Computed properties of MoNi2Al (Fm-3m)

MoNi2Al was modelled from MoFe2Al (Fm-3m) by replacing Fe by Ni.

How was it computed?
Structure relaxed by LDA in a DFT program. Relaxed separately: the machine-learned potential MACE-MPA-0.

Computing times, on virtual CPUs of a shared Intel Xeon (Granite Rapids) server
Method | k-points | One run
LDA | 12×12×12 | 15 s on 1 CPU
MACE-MPA-0 | n/a | under 1 s on 1 CPU
One run is the wall time to compute the 4-atom cell from scratch, at fixed geometry with those k-points, plus any analysis of its bands, orbitals and charges, which differs between methods.

A machine-learned potential finds that this structure, once disturbed, distorts and gains at least 13 meV per atom. The density of states is a broadened average over interpolated bands, and can be 20% or more from the value at the Fermi level itself. LDA: This metal's shear constants change too much with the k-mesh or smearing to give. The properties listed below are for a state with no moment on Ni. The Fermi velocity is from interpolated bands, which at times puts it 10 to 20% too low.

Where are the atoms?
The crystal is cubic (Fm-3m). Its primitive cell in fractional coordinates:
a, b, c = 4.095, 4.095, 4.095 Å; α, β, γ = 60°, 60°, 60°
Al 0.5 0.5 0.5
Ni 0.75 0.75 0.75
Ni 0.25 0.25 0.25
Mo 0 0 0

What is known of its stability?
At 0 K, LDA finds no imaginary vibration at the zone centre, though MACE-MPA-0 finds almost no stiffness against one strain.

What does the calculation predict?
Property | LDA | MACE-MPA-0
Formation energy (eV/atom) | −0.216 | −0.175
Volume per atom (Å³) | 12.14 | 12.91
Bulk modulus (GPa) | 232 | n/a
Density of states at E_F (states/eV per atom) | 0.80 | n/a
Highest phonon at Γ (cm⁻¹) | 314 | 265
Mean Fermi velocity (10⁵ m/s) | 3.4 | n/a

It has no band gap in LDA, and the states at the Fermi level are mainly Mo d and Ni d. The force field EAM disagrees on the bulk modulus, giving 126 GPa.